Relaxed structures: CsKHfF6

Biaxial strain was applied to CsKHfF6 in the (0001) plane. Positive strain is tensile. The atoms and the rest of the lattice relaxed, so that the only stress is the imposed one.

CsKHfF6 (P3m1), relaxed in PBEsol (VASP):
{"group": "P3m1", "cell": {"a": 6.167, "c": 4.848}, "sites": [["Cs", "1b", "1/3", "2/3", 0.3005], ["F", "3d", 0.1547, 0.3094, 0.779], ["F", "3d", 0.3126, 0.1563, 0.2351], ["Hf", "1a", 0, 0, 0.0075], ["K", "1c", "2/3", "1/3", 0.6496]]}

CsKHfF6 (P3m1), -2.4% biaxial strain in the (0001) plane, relaxed in PBEsol (VASP):
{"group": "P3m1", "cell": {"a": 6.019, "c": 4.959}, "sites": [["Cs", "1b", "1/3", "2/3", 0.3065], ["F", "3d", 0.1574, 0.3148, 0.7801], ["F", "3d", 0.3177, 0.1588, 0.2315], ["Hf", "1a", 0, 0, 0.006], ["K", "1c", "2/3", "1/3", 0.6526]]}

CsKHfF6 (P3m1), -1.2% biaxial strain in the (0001) plane, relaxed in PBEsol (VASP):
{"group": "P3m1", "cell": {"a": 6.093, "c": 4.901}, "sites": [["Cs", "1b", "1/3", "2/3", 0.3031], ["F", "3d", 0.1561, 0.3122, 0.7795], ["F", "3d", 0.3152, 0.1576, 0.2334], ["Hf", "1a", 0, 0, 0.0067], ["K", "1c", "2/3", "1/3", 0.6515]]}

CsKHfF6 (P3m1), +1.2% biaxial strain in the (0001) plane, relaxed in PBEsol (VASP):
{"group": "P3m1", "cell": {"a": 6.241, "c": 4.802}, "sites": [["Cs", "1b", "1/3", "2/3", 0.2985], ["F", "3d", 0.1534, 0.3069, 0.7788], ["F", "3d", 0.31, 0.155, 0.2368], ["Hf", "1a", 0, 0, 0.0082], ["K", "1c", "2/3", "1/3", 0.6465]]}

CsKHfF6 (P3m1), +2.4% biaxial strain in the (0001) plane, relaxed in PBEsol (VASP):
{"group": "P3m1", "cell": {"a": 6.315, "c": 4.759}, "sites": [["Cs", "1b", "1/3", "2/3", 0.2968], ["F", "3d", 0.1522, 0.3043, 0.7789], ["F", "3d", 0.3073, 0.1537, 0.2385], ["Hf", "1a", 0, 0, 0.0089], ["K", "1c", "2/3", "1/3", 0.6422]]}

CsKHfF6 (P3m1), +2.4% biaxial strain in the (0001) plane, other dimensions held, relaxed in PBEsol (VASP):
{"group": "P3m1", "cell": {"a": 6.315, "c": 4.848}, "sites": [["Cs", "1b", "1/3", "2/3", 0.3003], ["F", "3d", 0.1521, 0.3042, 0.7826], ["F", "3d", 0.3057, 0.1528, 0.2373], ["Hf", "1a", 0, 0, 0.0086], ["K", "1c", "2/3", "1/3", 0.6314]]}
